Computed properties of ZrTiPd (P4/mmm)

ZrTiPd was built from ZrTiCu (P4/mmm) by replacing Cu by Pd.

Our DFT code relaxed the cell in r2SCAN, with our DFT code's soft PAW datasets, plane waves to 500 eV, Gaussian smearing of 0.1 eV. A copy was also relaxed with the hybrid HSE06 (our DFT code).

Computing times, on virtual CPUs of a shared AMD EPYC server
Method | k-points | One run
r2SCAN (our DFT code) | 12×12×4 | 48 s on 1 CPU
r2SCAN-L (VASP) | 12×12×4 | not given
r2SCAN+SOC (our DFT code) | 12×12×4 | 75 s on 2 CPUs
HSE06 (our DFT code) | 10×10×3 | 36 s on 4 CPUs
One run is the wall time to compute the 6-atom cell from scratch, at fixed geometry with those k-points, plus any analysis of its bands, orbitals and charges, which differs between methods.

The plasma energy is the unscreened one, from the bands' slopes on the Fermi surface, which was sampled on a fine grid of its own, and not on the k-mesh. It is not the plasmon's energy, which is shifted by transitions between bands. Among metals that have been measured, Drude fits to optical data mostly come within 10% of such values for simple and noble metals. They are up to about 40% lower for transition metals and their compounds, and lower still for strongly correlated ones. The mean over directions is a root mean square. The resistivity is only the part that phonons cause in a perfect, ordered crystal, by the Boltzmann equation with harmonic phonons and no thermal expansion. In tests, half of 74 compounds measured 1.1 to 2 times r2SCAN's value, or 1.2 to 2.1 times PBEsol's, in part from their defects. A quarter measured more, carbides often several times as much, and a few about a third less than was computed. The mean over directions is the inverse of the mean conductivity, and is near a polycrystal's value. HSE06 tends to make a metal's bands too wide and its moments too large, so a GGA is often nearer to measurement.

Tetragonal, P4/mmm (No. 123), with a = 3.179 Å, c = 10.693 Å
Ti 2h (1/2, 1/2, 0.1469)
Pd 1a (0, 0, 0), 1d (1/2, 1/2, 1/2)
Zr 2g (0, 0, 0.3274)

Property | r2SCAN | HSE06
Formation energy (eV/atom) | −0.461 | −0.517
Volume per atom (Å³) | 18.01 | 17.96
Resistivity from phonons at 300 K (mean over directions), in μΩ cm | 34.8 | n/a
Drude plasma energy (mean over directions), in eV | 3.82 | n/a

It has no band gap in r2SCAN, and the states at the Fermi level are mainly Ti d and Zr d. It has none in HSE06 either.

At 0 K, r2SCAN finds no imaginary vibration in a supercell of 192 atoms.